Relaxed structures: MgScGaO4

Biaxial strain was applied to MgScGaO4 in the (0001) plane. Positive strain is tensile. The atoms and the rest of the lattice relaxed, so that the only stress is the imposed one.

MgScGaO4 (R3m), -1.5% biaxial strain in the (0001) plane, relaxed in r2SCAN (VASP):
{"group": "R3m", "cell": {"a": 3.254, "c": 25.428}, "sites": [["Ga", "3a", 0, 0, 0.7868], ["Mg", "3a", 0, 0, 0.2181], ["O", "3a", 0, 0, 0.122], ["O", "3a", 0, 0, 0.296], ["O", "3a", 0, 0, 0.7101], ["O", "3a", 0, 0, 0.8646], ["Sc", "3a", 0, 0, 0.0025]]}

MgScGaO4 (R3m), -1.5% biaxial strain in the (0001) plane, relaxed in PBEsol (VASP):
{"group": "R3m", "cell": {"a": 3.25, "c": 25.415}, "sites": [["Ga", "3a", 0, 0, 0.2135], ["Mg", "3a", 0, 0, 0.7815], ["O", "3a", 0, 0, 0.1356], ["O", "3a", 0, 0, 0.2903], ["O", "3a", 0, 0, 0.7035], ["O", "3a", 0, 0, 0.8785], ["Sc", "3a", 0, 0, 0.9972]]}

MgScGaO4 (R3m), +1.5% biaxial strain in the (0001) plane, relaxed in r2SCAN (VASP):
{"group": "R3m", "cell": {"a": 3.353, "c": 24.703}, "sites": [["Ga", "3a", 0, 0, 0.7868], ["Mg", "3a", 0, 0, 0.2162], ["O", "3a", 0, 0, 0.123], ["O", "3a", 0, 0, 0.2966], ["O", "3a", 0, 0, 0.7095], ["O", "3a", 0, 0, 0.866], ["Sc", "3a", 0, 0, 0.0019]]}

MgScGaO4 (R3m), +1.5% biaxial strain in the (0001) plane, relaxed in PBEsol (VASP):
{"group": "R3m", "cell": {"a": 3.349, "c": 24.68}, "sites": [["Ga", "3a", 0, 0, 0.2134], ["Mg", "3a", 0, 0, 0.7834], ["O", "3a", 0, 0, 0.1342], ["O", "3a", 0, 0, 0.2909], ["O", "3a", 0, 0, 0.7028], ["O", "3a", 0, 0, 0.8775], ["Sc", "3a", 0, 0, 0.9978]]}

MgScGaO4 (R3m), +3% biaxial strain in the (0001) plane, relaxed in r2SCAN (VASP):
{"group": "R3m", "cell": {"a": 3.402, "c": 24.363}, "sites": [["Ga", "3a", 0, 0, 0.2131], ["Mg", "3a", 0, 0, 0.7844], ["O", "3a", 0, 0, 0.1334], ["O", "3a", 0, 0, 0.2909], ["O", "3a", 0, 0, 0.703], ["O", "3a", 0, 0, 0.8768], ["Sc", "3a", 0, 0, 0.9983]]}

MgScGaO4 (R3m), +3% biaxial strain in the (0001) plane, relaxed in PBEsol (VASP):
{"group": "R3m", "cell": {"a": 3.398, "c": 24.326}, "sites": [["Ga", "3a", 0, 0, 0.2134], ["Mg", "3a", 0, 0, 0.7841], ["O", "3a", 0, 0, 0.1336], ["O", "3a", 0, 0, 0.2913], ["O", "3a", 0, 0, 0.7024], ["O", "3a", 0, 0, 0.8773], ["Sc", "3a", 0, 0, 0.9979]]}

MgScGaO4 (R3m), +3% biaxial strain in the (0001) plane, other dimensions held, relaxed in r2SCAN (VASP):
{"group": "R3m", "cell": {"a": 3.402, "c": 25.047}, "sites": [["Ga", "3a", 0, 0, 0.2133], ["Mg", "3a", 0, 0, 0.7839], ["O", "3a", 0, 0, 0.1347], ["O", "3a", 0, 0, 0.2903], ["O", "3a", 0, 0, 0.703], ["O", "3a", 0, 0, 0.8772], ["Sc", "3a", 0, 0, 0.9976]]}

MgScGaO4 (R3m), +3% biaxial strain in the (0001) plane, other dimensions held, relaxed in PBEsol (VASP):
{"group": "R3m", "cell": {"a": 3.398, "c": 25.045}, "sites": [["Ga", "3a", 0, 0, 0.2136], ["Mg", "3a", 0, 0, 0.7835], ["O", "3a", 0, 0, 0.1349], ["O", "3a", 0, 0, 0.2907], ["O", "3a", 0, 0, 0.7024], ["O", "3a", 0, 0, 0.8777], ["Sc", "3a", 0, 0, 0.9972]]}
